Relaxed structures: TaNbSi

In TaNbSi, every Ta atom was replaced by Zr or Mo. Each began in the structure of TaNbSi, and the atoms and the lattice relaxed within its symmetry.

TaNbSi (P3m1), relaxed in PBE (VASP):
{"group": "P3m1", "cell": {"a": 3.364, "c": 5.45}, "sites": [["Nb", "1c", "2/3", "1/3", 0.694], ["Si", "1a", 0, 0, 0.9993], ["Ta", "1b", "1/3", "2/3", 0.3067]]}

ZrNbSi (P3m1), relaxed in PBE (VASP):
{"group": "P3m1", "cell": {"a": 3.474, "c": 5.606}, "sites": [["Nb", "1c", "2/3", "1/3", 0.7099], ["Si", "1a", 0, 0, 0.9852], ["Zr", "1b", "1/3", "2/3", 0.3049]]}

ZrNbSi (P3m1), relaxed in r2SCAN (our DFT code):
{"group": "P3m1", "cell": {"a": 3.477, "c": 5.584}, "sites": [["Nb", "1c", "2/3", "1/3", 0.7126], ["Si", "1a", 0, 0, 0.984], ["Zr", "1b", "1/3", "2/3", 0.3033]]}

MoNbSi (P3m1), unstable to distortion according to a learned potential, relaxed in r2SCAN (our DFT code):
{"group": "P3m1", "cell": {"a": 3.292, "c": 5.305}, "sites": [["Mo", "1b", "1/3", "2/3", 0.3059], ["Nb", "1c", "2/3", "1/3", 0.6839], ["Si", "1a", 0, 0, 0.0102]]}

MoNbSi (P3m1), unstable to distortion according to a learned potential, relaxed in PBE (CP2K):
{"group": "P3m1", "cell": {"a": 3.265, "c": 5.44}, "sites": [["Mo", "1b", "1/3", "2/3", 0.3105], ["Nb", "1c", "2/3", "1/3", 0.6794], ["Si", "1a", 0, 0, 0.0102]]}

MoNbSi (P3m1), held on the lattice of TaNbSi, relaxed in PBEsol (our DFT code):
{"group": "P3m1", "cell": {"a": 3.314, "c": 5.424}, "sites": [["Mo", "1b", "1/3", "2/3", 0.3118], ["Nb", "1c", "2/3", "1/3", 0.6775], ["Si", "1a", 0, 0, 0.0107]]}

MoNbSi (P3m1), held on the lattice of TaNbSi, relaxed in r2SCAN (our DFT code):
{"group": "P3m1", "cell": {"a": 3.37, "c": 5.374}, "sites": [["Mo", "1b", "1/3", "2/3", 0.3046], ["Nb", "1c", "2/3", "1/3", 0.6845], ["Si", "1a", 0, 0, 0.0109]]}

MoNbSi (P3m1), held on the lattice of TaNbSi, relaxed in PBE (CP2K):
{"group": "P3m1", "cell": {"a": 3.362, "c": 5.438}, "sites": [["Mo", "1b", "1/3", "2/3", 0.3078], ["Nb", "1c", "2/3", "1/3", 0.6814], ["Si", "1a", 0, 0, 0.0107]]}
